Trigonal Pt3Pd2Zn4 from first principles

The starting structure is a calculated one from the Alexandria database (agm005630035).

Method
Structure relaxed by r2SCAN in our DFT code. Relaxed separately: PBEsol (our DFT code) and the machine-learned potential PET-MAD-S 1.6.

Computing times, on virtual CPUs of a shared AMD EPYC server
Method | k-points | One run
r2SCAN (our DFT code) | 8×8×4 | 51 s on 1 CPU
r2SCAN (VASP) | 8×8×4 | not given
PBEsol (our DFT code) | 8×8×4 | 27 s on 1 CPU
r2SCAN+D3(BJ)-ATM (our DFT code) | 8×8×4 | 28 s on 1 CPU
OFR2 (VASP) | 8×8×4 | not given
HSE06 (our DFT code) | 8×8×4 | 51 s on 6 CPUs
PET-MAD-S 1.6 | n/a | under 1 s on 1 CPU
One run is the wall time to compute the 9-atom cell from scratch, at fixed geometry with those k-points, plus any analysis of its bands, orbitals and charges, which differs between methods.

The density of states is a broadened average over interpolated bands, and can be 20% or more from the value at the Fermi level itself.

Properties
Property | r2SCAN | PBEsol | PET-MAD-S 1.6
Formation energy (eV/atom) | −0.536 | −0.488 | −0.544
Volume per atom (Å³) | 14.24 | 14.02 | 14.28
Bulk modulus (GPa) | n/a | 192 | 158
Density of states at E_F (states/eV per atom) | 0.26 | 0.28 | n/a
Shear modulus (GPa) | n/a | 53 | 37
Debye temperature from elasticity (K) | n/a | 272 | 228
Highest phonon at Γ (cm⁻¹) | n/a | 223 | 218

It has no band gap in r2SCAN. It has none in HSE06 either.

Stability
At 0 K, PBEsol finds no imaginary vibration at the zone centre.

Structure
The crystal is trigonal (P-3m1). Its primitive cell in JSON:
{"lattice_angstrom": [[4.2834, 0.0, 0.0], [-2.1417, 3.7096, 0.0], [0.0, 0.0, 8.0673]], "species": ["Zn", "Zn", "Zn", "Zn", "Pd", "Pd", "Pt", "Pt", "Pt"], "fractional": [[0.0, 0.0, 0.3352], [0.0, 0.0, 0.6648], [0.3333, 0.6667, 0.8919], [0.6667, 0.3333, 0.1081], [0.3333, 0.6667, 0.2128], [0.6667, 0.3333, 0.7872], [0.0, 0.0, 0.0], [0.3333, 0.6667, 0.578], [0.6667, 0.3333, 0.422]]}